Relaxed structures: LiMgBi

One point defect at a time was put into LiMgBi: Mg vacancy; Li-on-Mg antisite; Bi vacancy. The perfect cell has 24 atoms. Its lattice was held, and the atoms relaxed.

LiMgBi (F-43m), relaxed in AM05 (VASP):
{"group": "F-43m", "cell": {"a": 6.79}, "sites": [["Bi", "4d", 0.25, 0.25, 0.75], ["Li", "4a", 0, 0, 0], ["Mg", "4b", 0, 0, 0.5]]}

A neutral Mg vacancy in LiMgBi (F-43m), 24-atom cell, spin-polarized, relaxed in PBEsol (Quantum ESPRESSO):
{"group": "F-43m", "cell": {"a": 13.505}, "sites": [["Bi", "16e", 0.1243, 0.1243, 0.1243], ["Bi", "16e", 0.1314, 0.1314, 0.6314], ["Li", "4a", 0, 0, 0], ["Li", "4b", 0, 0, 0.5], ["Li", "24g", 0.0003, 0.25, 0.25], ["Mg", "4c", 0.25, 0.25, 0.25], ["Mg", "24f", 0, 0, 0.2558]]}

A neutral Mg vacancy in LiMgBi (F-43m), 24-atom cell, spin-polarized, relaxed in AM05 (VASP):
{"group": "F-43m", "cell": {"a": 13.579}, "sites": [["Bi", "16e", 0.1243, 0.1243, 0.1243], ["Bi", "16e", 0.1311, 0.1311, 0.6311], ["Li", "4a", 0, 0, 0], ["Li", "4b", 0, 0, 0.5], ["Li", "24g", 0.0005, 0.25, 0.25], ["Mg", "4c", 0.25, 0.25, 0.25], ["Mg", "24f", 0, 0, 0.2561]]}

A neutral Li-on-Mg antisite in LiMgBi (F-43m), 24-atom cell, spin-polarized, relaxed in PBEsol (Quantum ESPRESSO):
{"group": "F-43m", "cell": {"a": 13.505}, "sites": [["Bi", "16e", 0.1248, 0.1248, 0.1248], ["Bi", "16e", 0.1268, 0.1268, 0.6268], ["Li", "4a", 0, 0, 0], ["Li", "4b", 0, 0, 0.5], ["Li", "4d", 0.25, 0.25, 0.75], ["Li", "24g", 0.0025, 0.25, 0.75], ["Mg", "4c", 0.25, 0.25, 0.25], ["Mg", "24f", 0, 0, 0.2535]]}

A neutral Li-on-Mg antisite in LiMgBi (F-43m), 24-atom cell, spin-polarized, relaxed in AM05 (VASP):
{"group": "F-43m", "cell": {"a": 13.579}, "sites": [["Bi", "16e", 0.1247, 0.1247, 0.1247], ["Bi", "16e", 0.1267, 0.1267, 0.6267], ["Li", "4a", 0, 0, 0], ["Li", "4b", 0, 0, 0.5], ["Li", "4d", 0.25, 0.25, 0.75], ["Li", "24g", 0.0022, 0.25, 0.75], ["Mg", "4c", 0.25, 0.25, 0.25], ["Mg", "24f", 0, 0, 0.2537]]}

A neutral Bi vacancy in LiMgBi (F-43m), 24-atom cell, spin-polarized, relaxed in PBEsol (Quantum ESPRESSO):
{"group": "F-43m", "cell": {"a": 13.505}, "sites": [["Bi", "4c", 0.25, 0.25, 0.25], ["Bi", "24f", 0, 0, 0.2472], ["Li", "16e", 0.1201, 0.1201, 0.6201], ["Li", "16e", 0.1243, 0.1243, 0.1243], ["Mg", "16e", 0.125, 0.125, 0.375], ["Mg", "16e", 0.1346, 0.1346, 0.8654]]}

A neutral Bi vacancy in LiMgBi (F-43m), 24-atom cell, spin-polarized, relaxed in AM05 (VASP):
{"group": "F-43m", "cell": {"a": 13.579}, "sites": [["Bi", "4c", 0.25, 0.25, 0.25], ["Bi", "24f", 0, 0, 0.2472], ["Li", "16e", 0.1207, 0.1207, 0.6207], ["Li", "16e", 0.1244, 0.1244, 0.1244], ["Mg", "16e", 0.1249, 0.1249, 0.3751], ["Mg", "16e", 0.1345, 0.1345, 0.8655]]}
